Relaxed structures: Ni3Ge

The amount of Ga in Ni3Ge was varied, by putting it in place of one Ge atom in cells of 32 and 16 atoms. In each cell the atoms and the lattice relaxed.

Ga substituting for Ge in Ni3Ge (Pm-3m), 12.5% Ga, relaxed in r2SCAN (VASP):
{"group": "Pm-3m", "cell": {"a": 7.069}, "sites": [["Ga", "1a", 0, 0, 0], ["Ge", "1b", 0.5, 0.5, 0.5], ["Ge", "3c", 0, 0.5, 0.5], ["Ge", "3d", 0, 0, 0.5], ["Ni", "12i", 0, 0.2505, 0.2505], ["Ni", "12j", 0.2503, 0.2503, 0.5]]}

Ga substituting for Ge in Ni3Ge (Pm-3m), 12.5% Ga, relaxed in PBEsol (VASP):
{"group": "Pm-3m", "cell": {"a": 7.052}, "sites": [["Ga", "1a", 0, 0, 0], ["Ge", "1b", 0.5, 0.5, 0.5], ["Ge", "3c", 0, 0.5, 0.5], ["Ge", "3d", 0, 0, 0.5], ["Ni", "12i", 0, 0.2506, 0.2506], ["Ni", "12j", 0.2503, 0.2503, 0.5]]}

Ga substituting for Ge in Ni3Ge (Pm-3m), 25% Ga, relaxed in r2SCAN (VASP):
{"group": "Im-3m", "cell": {"a": 7.069}, "sites": [["Ga", "2a", 0, 0, 0], ["Ge", "6b", 0, 0, 0.5], ["Ni", "24h", 0, 0.2503, 0.2503]]}

Ga substituting for Ge in Ni3Ge (Pm-3m), 25% Ga, relaxed in PBEsol (VASP):
{"group": "Im-3m", "cell": {"a": 7.052}, "sites": [["Ga", "2a", 0, 0, 0], ["Ge", "6b", 0, 0, 0.5], ["Ni", "24h", 0, 0.2503, 0.2503]]}

Ga substituting for Ge in Ni3Ge (Pm-3m), 25% Ga, relaxed in LDA (CP2K):
{"group": "Im-3m", "cell": {"a": 6.977}, "sites": [["Ga", "2a", 0, 0, 0], ["Ge", "6b", 0, 0, 0.5], ["Ni", "24h", 0, 0.2502, 0.2502]]}
